Relaxed structures: Mn2P2As3Cl3

Sheets with different numbers of (0001) layers were taken from layered Mn2P2As3Cl3, stacked as in the bulk. Indices refer to the conventional cell of the ordered crystal (P31m). Each sheet stands free in vacuum, and its atoms and in-plane lattice relaxed.

A sheet of Mn2P2As3Cl3 (P31m), 1 layer, spin-polarized, relaxed in rev-vdW-DF2 (VASP):
10
Lattice="6.5106 -0.0002 0 -3.2551 5.6384 0 0 0 17.0751" pbc="T T F"
P 0 0 6.346
As 4.663 0 7.914
As 0.924 1.6 7.914
As -2.331 4.038 7.914
Mn 3.255 1.879 9.072
Mn 0 3.759 9.072
P 0 0 9.444
Cl 2.928 0 10.516
Cl -1.464 2.536 10.516
Cl 1.791 3.102 10.516

A sheet of Mn2P2As3Cl3 (P31m), 2 layers, spin-polarized, relaxed in rev-vdW-DF2 (VASP):
20
Lattice="6.6404 -0.0002 0 -3.32 5.7508 0 0 0 22.5716" pbc="T T F"
P 0 0 6.493
As 4.698 0 7.937
As 0.971 1.682 7.937
As -2.349 4.069 7.937
Mn 3.32 1.917 9.098
Mn 0 3.834 9.098
P 0 0 9.344
Cl 2.99 0 10.571
Cl -1.495 2.589 10.571
Cl 1.826 3.162 10.571
P 0 0 12.005
As 4.629 0 13.331
As 1.006 1.742 13.331
As -2.314 4.009 13.331
P 0 0 14.64
Mn 3.32 1.917 14.616
Mn 0 3.834 14.616
Cl 2.95 0 15.995
Cl -1.475 2.555 15.995
Cl 1.845 3.196 15.995
